NbPt2Al3 (Pmc21)

NbPt2Al3 was modelled from MoPt2Si3 (Pmc21) by replacing Mo by Nb, then replacing Si by Al.

LDA: plane-wave DFT (VASP), gave the structure
PET-OMat-S: machine-learned potential, relaxed for itself

Computing times, on virtual CPUs of a shared server
Method | k-points | One run
LDA (VASP) | 8×3×6 | 3.3 min on 2 CPUs
PET-OMat-S | n/a | under 1 s on 1 CPU
One run is the wall time to compute the 12-atom cell from scratch, at fixed geometry with those k-points, plus any analysis of its bands, orbitals and charges, which differs between methods.

An atom moved by 1.3 Å as the cell relaxed, so its bonds may not be those that it was built with. The cell's proportions changed by 31% as it relaxed. The density of states is a broadened average over interpolated bands, and can be 20% or more from the value at the Fermi level itself.

The crystal is orthorhombic (Pmc21). Its primitive cell in POSCAR format:
NbPt2Al3
1.0
-4.1127 0 0
0 8.1786 0
0 0 -5.3506
Al Nb Pt
6 2 4
Direct
0.5 0.4261 0.9322
0.5 0.7755 0.8545
0 0.041 0.5063
0.5 0.5739 0.4322
0.5 0.2245 0.3545
0 0.959 0.0063
0 0.6138 0.1101
0 0.3862 0.6101
0 0.2575 0.1057
0.5 0.116 0.79
0 0.7425 0.6057
0.5 0.884 0.29

Property | LDA | PET-OMat-S
Formation energy (eV/atom) | −0.669 | −0.662
Volume per atom (Å³) | 15.00 | 15.72
Density of states within 0.4 eV of E_F (states/eV per atom) | 0.45 | n/a

It has no band gap in LDA, and the states at the Fermi level are mainly Nb d and Pt d.

At 0 K, PET-OMat-S finds it unstable against strain.